Crystal record: MgHg2ZnTe4 (P3m1)

The starting structure is that of ZnTe (P6_3mc), with 1/2 of the Zn replaced by Hg and 1/4 of the Zn replaced by Mg in one ordered arrangement.

We optimised the atoms and lattice with plane-wave r2SCAN in our DFT code, keeping the symmetry. We then ran the hybrid HSE06 (our DFT code) on the result. For comparison we relaxed it with PBEsol (Quantum ESPRESSO).

Computing times, on virtual CPUs of a shared AMD EPYC server
Method | k-points | One run
r2SCAN (our DFT code) | 10×10×3 | 2 min on 1 CPU
r2SCAN (VASP) | 10×10×3 | not given
PBEsol (Quantum ESPRESSO) | 10×10×3 | not given
TPSS (VASP) | 10×10×3 | not given
mTASK (VASP) | 10×10×3 | not given
r2SCAN0 (our DFT code) | 5×5×2 | 1.8 min on 2 CPUs
HSE06 (our DFT code) | 5×5×2 | 68 s on 2 CPUs
One run is the wall time to compute the 8-atom cell from scratch, at fixed geometry with those k-points, plus any analysis of its bands, orbitals and charges, which differs between methods.

Spin-orbit coupling is left out of the properties listed below, though the crystal holds Hg and Te.

data_MgHg2ZnTe4
_symmetry_space_group_name_H-M 'P3m1'
_symmetry_Int_Tables_number 156
_cell_length_a 4.538
_cell_length_b 4.538
_cell_length_c 14.937
_cell_angle_alpha 90
_cell_angle_beta 90
_cell_angle_gamma 120
loop_
_atom_site_label
_atom_site_fract_x
_atom_site_fract_y
_atom_site_fract_z
Mg1 0.3333 0.6667 0.9987
Zn1 0.3333 0.6667 0.4988
Te1 0.3333 0.6667 0.1865
Te2 0.6667 0.3333 0.4473
Te3 0.3333 0.6667 0.6771
Te4 0.6667 0.3333 0.9368
Hg1 0.6667 0.3333 0.2577
Hg2 0.6667 0.3333 0.7471

Band gap (eV): r2SCAN gives 0.54, HSE06 gives 0.92, PBEsol gives 0.14
Formation energy (eV/atom): r2SCAN gives −0.481, PBEsol gives −0.339
Volume per atom (Å³): r2SCAN gives 33.30, PBEsol gives 32.65
Harmonic-mean electron mass (m_e): r2SCAN gives 0.058

In r2SCAN the gap is direct; the valence edge is mainly Te p; the conduction edge is mainly Hg s and Te s. r2SCAN0 typically makes a semiconductor's gap 0.7 eV too wide. The hybrid r2SCAN0 in our DFT code disagrees on the band gap, giving 1.73 eV.

At 0 K, the machine-learned potential PET-OMAD-S finds no imaginary vibration in a supercell of 32 atoms.